La4Ti2VO12 (P-1)

The starting structure is that of La4Ti3O12 (R-3), with the Ti on one of its sites replaced by V.

VASP relaxed the atoms and the lattice in PBE+U, with PBE PAW potentials (O, Ti_pv, V_pv, La), a 520 eV cutoff, Gaussian smearing of 0.05 eV, U = 3.25 eV on V d and 5×5×5 k-points along the computed cell's own vectors. r2SCAN was run once at that geometry, with no U, from the same starting spins. The spins are collinear and spin–orbit coupling is left out, so no moment has an orbital part. An atom's moment is the part within a sphere round it, so the atoms' moments needn't add up to the cell's. In a test, such moments on V to Ni lay typically 0.2 to 0.4 μB from measured ordered moments.

Computing times, on virtual CPUs of a shared Intel Xeon server
Method | k-points | Work | Runs | Total CPU time
PBE+U (VASP) | 5×5×5 | 1 cell of 19 atoms, relaxed | 15 | 22 h
r2SCAN (VASP) | 5×5×5 | 1 cell of 19 atoms, fixed geometry | 1 | 4.4 h
A total includes any relaxation, mostly from another method's geometry, and further runs for band edges, spin states, other properties or references, whose cells and meshes can differ.

The PBE+U formation energy is against the pure elements, each relaxed by the same method but with no U on V. It includes the fitted corrections of Wang et al. (2021) that the Materials Project uses: −0.687 eV for each O and −1.700 eV for each V. In a test on known compounds, such values lay typically 0.05 eV per atom from measured enthalpies, and over 0.18 in one case of ten. It doesn't show whether the crystal is stable against other compounds.

The crystal is triclinic (P-1). Its 19-atom cell in POSCAR format:
La4Ti2VO12
1.0
-5.5862 0.0052 -0.0053
2.7976 -4.8619 0.0093
2.7999 1.605 8.7721
O Ti V La
12 2 1 4
Direct
0.3333 0.449 0.6315
0.1891 0.8843 0.6323
0.7538 0.3072 0.6339
0.6662 0.554 0.3664
0.8105 0.1186 0.3656
0.2458 0.6958 0.364
0.959 0.2711 0.1163
0.61 0.8662 0.868
0.1653 0.3047 0.8792
0.0405 0.7318 0.8816
0.3896 0.1368 0.1299
0.8343 0.6983 0.1186
0.1517 0.5752 0.7264
0.8478 0.4278 0.2714
0.9998 0.0015 0.9989
0.7332 0.8673 0.5964
0.2664 0.1357 0.4015
0.4168 0.7083 0.1353
0.5828 0.2946 0.8625

Spin moments in μB, in the same order of atoms:
PBE+U: 0.00 0.00 0.00 0.00 0.00 0.00 0.01 −0.03 0.00 0.01 −0.03 0.00 0.00 0.00 0.98 0.00 0.00 0.00 0.00
r2SCAN: 0.00 0.00 0.00 0.00 0.00 0.00 0.01 −0.04 0.01 0.01 −0.04 0.01 0.01 0.01 0.95 0.00 0.00 0.00 0.00

Net spin moment of the 19-atom cell: PBE+U gives 1.00 μB, r2SCAN gives 1.00 μB
Formation energy: PBE+U gives −3.621 eV/atom
Volume: PBE+U gives 12.53 Å³ per atom

In PBE+U the state given has parallel spins, and a gap at the computed k-points. Its spins started with sizes of 0.6 μB on Ti and 3 μB on V. The crystal was relaxed from a start with parallel spins. No other order was tried, so the true one is left open. While the symmetry was kept, the lowest of these states had partly filled d levels and no gap. So it was relaxed again with no symmetry, which lets the d orbitals fill otherwise. That lowered it by 23 meV per atom, and gave the structure and values here. The orders weren't compared again. Any distortions of under 0.02 Å were then averaged out. The crystal started in the space group R-3 and ended in P-1. That change may belong to this one state at 0 K, and need not be seen in a sample.